Trigonal Mo2CB from first principles

Mo2CB was modelled from Mo2CN (R-3m; itself made from TiN by substitution) by replacing N by B.

How was it computed?
r2SCAN: meta-GGA DFT (VASP), gave the structure
LDA: plane-wave DFT (VASP), relaxed for itself
PET-OMat-S: machine-learned potential, relaxed for itself

Computing times, on virtual CPUs of a shared server
Method | k-points | One run
r2SCAN (VASP) | 15×15×15 | 5.1 min on 1 CPU
LDA (VASP) | 15×15×15 | 1.8 min on 1 CPU
LAK (VASP) | 15×15×15 | 3.4 min on 2 CPUs
PET-OMat-S | n/a | under 1 s on 1 CPU
One run is the wall time to compute the 4-atom cell from scratch, at fixed geometry with those k-points, plus any analysis of its bands, orbitals and charges, which differs between methods.

The density of states is a broadened average over interpolated bands, and can be 20% or more from the value at the Fermi level itself. The formation energy's elemental references include diamond-cubic C. The Fermi velocity is from interpolated bands, which at times puts it 10 to 20% too low.

Where are the atoms?
The crystal is trigonal (R-3m). Its primitive cell in POSCAR format:
Mo2CB
1.0
3.1367 0 0
-1.5683 -2.7164 0
0 1.811 -5.076
C B Mo
1 1 2
Direct
0 0 0
0.5 0 0.5
0.7422 0.4845 0.2267
0.2578 0.5155 0.7733

What is known of its stability?
At 0 K, PET-OMat-S finds no imaginary vibration in a supercell of 32 atoms.

What does the calculation predict?
Formation energy (eV/atom): r2SCAN gives −0.055, LDA gives −0.087, PET-OMat-S gives −0.065
Volume per atom (Å³): r2SCAN gives 10.81, LDA gives 10.47, PET-OMat-S gives 10.70
Bulk modulus (GPa): PET-OMat-S gives 303
Density of states at E_F (states/eV per atom): r2SCAN gives 0.36, LDA gives 0.35
Mean Fermi velocity (10⁵ m/s): r2SCAN gives 4.2, LDA gives 4.2

It has no band gap in r2SCAN, and the states at the Fermi level are mainly Mo d.